Crystal record: As7GaN4P4 (Pm)

As7GaN4P4 was modelled from In7GaN4P4 (Pm; itself made from InN by substitution) by replacing In by As.

Method
The geometry is from PBEsol (VASP, 520 eV cutoff) under symmetry constraints.

Computing times, on virtual CPUs of a shared server
Method | k-points | One run
PBEsol (VASP) | 5×8×2 | 4.3 min on 2 CPUs
One run is the wall time to compute the 16-atom cell from scratch, at fixed geometry with those k-points, plus any analysis of its bands, orbitals and charges, which differs between methods.

An atom moved by 1.9 Å as the cell relaxed, so its bonds may not be those that it was built with. The cell's proportions changed by 32% as it relaxed. The formation energy's elemental references include orthorhombic P.

Structure
The crystal is monoclinic (Pm). Its primitive cell in POSCAR format:
As7GaN4P4
1.0
0.3462 0 -5.8028
0 -3.3501 0
-14.0336 0 0.96
N P Ga As
4 4 1 7
Direct
0.2803 0.5 0.4738
0.4726 0 0.6409
0.5288 0.5 0.2328
0.0645 0.5 0.6683
0.0001 0 0.1775
0.1062 0.5 0.9126
0.7748 0 0.444
0.6028 0 0.9031
0.9834 0.5 0.5284
0.8601 0.5 0.2765
0.3112 0 0.0057
0.3983 0.5 0.7115
0.4317 0 0.5102
0.389 0 0.2832
0.7909 0.5 0.003
0.0052 0 0.7487

Ga has 2 N at 1.96 to 1.98 and 2 P at 2.31 Å.

Properties
Formation energy (eV/atom): PBEsol gives 0.318
Volume per atom (Å³): PBEsol gives 16.98

It has no band gap in PBEsol. Local-orbital PBE in the program SIESTA disagrees on the volume per atom, giving 18.85 Å³. The machine-learned potential PET-OMat-S has no result, as it relaxes the crystal to another structure.

Stability
In PBEsol it is unstable against its elements.